Relaxed structures: SnGaF5

In SnGaF5, every F atom was replaced by H, Cl or Br. Each began in the structure of SnGaF5, and the atoms and the lattice relaxed within its symmetry.

SnGaF5 (Immm), unstable to distortion according to a learned potential, relaxed in PBEsol (GPAW):
{"group": "Immm", "cell": {"a": 3.925, "b": 6.783, "c": 8.348}, "sites": [["F", "2b", 0, 0.5, 0.5], ["F", "4g", 0, 0.2858, 0], ["F", "4i", 0, 0, 0.2265], ["Ga", "2a", 0, 0, 0], ["Sn", "2c", 0, 0, 0.5]]}

SnGaH5 (Immm), unstable to distortion according to a learned potential, relaxed in r2SCAN (VASP):
{"group": "Immm", "cell": {"a": 3.579, "b": 6.184, "c": 7.492}, "sites": [["Ga", "2a", 0, 0, 0], ["H", "2b", 0, 0.5, 0.5], ["H", "4g", 0, 0.3014, 0], ["H", "4i", 0, 0, 0.228], ["Sn", "2c", 0, 0, 0.5]]}

SnGaH5 (Immm), unstable to distortion according to a learned potential, relaxed in PBEsol (GPAW):
{"group": "Immm", "cell": {"a": 3.609, "b": 6.114, "c": 7.517}, "sites": [["Ga", "2a", 0, 0, 0], ["H", "2b", 0, 0.5, 0.5], ["H", "4g", 0, 0.31, 0], ["H", "4i", 0, 0, 0.2335], ["Sn", "2c", 0, 0, 0.5]]}

SnGaCl5 (Immm), unstable to distortion according to a learned potential, relaxed in PBEsol (GPAW):
{"group": "Immm", "cell": {"a": 4.832, "b": 7.947, "c": 10.036}, "sites": [["Cl", "2b", 0, 0.5, 0.5], ["Cl", "4g", 0, 0.2993, 0], ["Cl", "4i", 0, 0, 0.2326], ["Ga", "2a", 0, 0, 0], ["Sn", "2c", 0, 0, 0.5]]}

SnGaBr5 (Immm), unstable to distortion according to a learned potential, relaxed in PBEsol (GPAW):
{"group": "Immm", "cell": {"a": 5.145, "b": 8.369, "c": 10.625}, "sites": [["Br", "2b", 0, 0.5, 0.5], ["Br", "4g", 0, 0.3034, 0], ["Br", "4i", 0, 0, 0.2373], ["Ga", "2a", 0, 0, 0], ["Sn", "2c", 0, 0, 0.5]]}
